Crystal record: Fe2Pt4SeS3 (Cm)

Fe2Pt4SeS3 was modelled from FePd2Se2 (Ibam) by replacing 75% of the Se by S in an ordered pattern, then replacing Pd by Pt.

The geometry is from r2SCAN (our DFT code, 500 eV cutoff) under symmetry constraints. Single-point runs followed with the hybrid HSE06 (our DFT code). Values from PBEsol (our DFT code) and the machine-learned potential PET-OMat-S follow a separate relaxation.

Computing times, on virtual CPUs of a shared AMD EPYC server
Method | k-points | One run
r2SCAN (our DFT code) | 9×9×9 | 2.7 min on 2 CPUs
r2SCAN (VASP) | 9×9×9 | not given
PBEsol (our DFT code) | 9×9×9 | 3.2 min on 1 CPU
rMS-RPBEl (VASP) | 9×9×9 | not given
r2SCAN+rVV10 (our DFT code) | 9×9×9 | 1.8 min on 2 CPUs
HSE06 (our DFT code) | 9×9×9 | 4.3 min on 16 CPUs
PET-OMat-S | n/a | under 1 s on 1 CPU
PBEsol+DMFT (w2dynamics) | 8×6×8 | not given
One run is the wall time to compute the 10-atom cell from scratch, at fixed geometry with those k-points, plus any analysis of its bands, orbitals and charges, which differs between methods. DMFT's k-points and times are for primitive cells, which can have fewer atoms, and one run covers its bands and all the iterations of its loop.

A machine-learned potential finds that this structure, once disturbed, distorts and gains at least 16 meV per atom. The properties listed below are for a state with no moment on Fe. The formation energy's elemental references include the S8 molecule. HSE06 tends to make a metal's bands too wide and its moments too large, so a GGA is often nearer to measurement. The density of states is a broadened average over interpolated bands, and can be 20% or more from the value at the Fermi level itself. A review of the runs doubts the density of states, formation energy and band gap from HSE06 (our DFT code), as the run may have ended in a false, metastable or unconverged electronic or spin state.

Formation energy (eV/atom): r2SCAN gives −0.096, PBEsol gives −0.244, PET-OMat-S gives −0.129
Volume per atom (Å³): r2SCAN gives 15.19, PBEsol gives 14.44, PET-OMat-S gives 15.28
Density of states at E_F (states/eV per atom): r2SCAN gives 0.51, HSE06 gives 0.34, PBEsol gives 0.59

It has no band gap in r2SCAN, and the states at the Fermi level are mainly Fe d and Pt d. It has none in HSE06 either. Dynamical mean-field theory (PBEsol+DMFT in w2dynamics; U = 6.6 eV and J = 0.82 eV on Fe d; a static U of 3 eV on S p and 3 eV on Se p) describes the paramagnet at 600 K. Such results depend on U and J, and some true Mott insulators stay metals. The paramagnet is a Fermi liquid. It has a mass enhancement of 1.3 and no large unscreened d moment.

At 0 K, PET-OMat-S finds it unstable, with imaginary vibration at the zone centre (down to 33i cm⁻¹).

The crystal is monoclinic, Cm (No. 8), with a = 11.646 Å, b = 5.177 Å, c = 5.784 Å, β = 119.4°. Its sites are Fe 4b (0.4943, 0.256, 0.976); Se 2a (0.6441, 0, 0.321); S 2a (0.3537, 0, 0.682), 2a (0.8564, 0, 0.028), 2a (0.1450, 0, 0.972); Pt 2a (0.8852, 0, 0.449), 2a (0.1293, 0, 0.565), 2a (0.6208, 0, 0.712), 2a (0.3768, 0, 0.319).